RbLaBi (I4/mmm)

RbLaBi was modelled from KLaBi (I4/mmm; itself made from Sr2Bi by substitution) by replacing K by Rb.

Method
Structure relaxed by PBE in the program Quantum ESPRESSO. Also run on that structure: LAK (VASP). Relaxed separately: the machine-learned potential MACE-MPA-0.

Computing times, on virtual CPUs of a shared server
Method | k-points | One run
PBE (Quantum ESPRESSO) | 7×7×7 | 2.1 min on 8 CPUs
LAK (VASP) | 7×7×7 | not given
MACE-MPA-0 | n/a | under 1 s on 1 CPU
One run is the wall time to compute the 6-atom cell from scratch, at fixed geometry with those k-points, plus any analysis of its bands, orbitals and charges, which differs between methods.

The density of states is a broadened average over interpolated bands, and can be 20% or more from the value at the Fermi level itself.

Properties
Method | Formation energy (eV/atom) | Volume per atom (Å³) | Bulk modulus (GPa) | Density of states at E_F (states/eV per atom)
PBE | −0.545 | 44.53 | n/a | 0.63
MACE-MPA-0 | −0.561 | 42.85 | 19 | n/a
LAK | n/a | n/a | n/a | 0.47

It has no band gap in PBE, and the states at the Fermi level are mainly La d.

Stability
At 0 K, MACE-MPA-0 finds it unstable, with imaginary vibration in a supercell of 24 atoms (down to 39i cm⁻¹).

Structure
Tetragonal, I4/mmm (No. 139), with a = 5.238 Å, c = 19.474 Å
Rb 4e (0, 0, 0.3158)
La 4c (0, 1/2, 0)
Bi 4e (0, 0, 0.1126)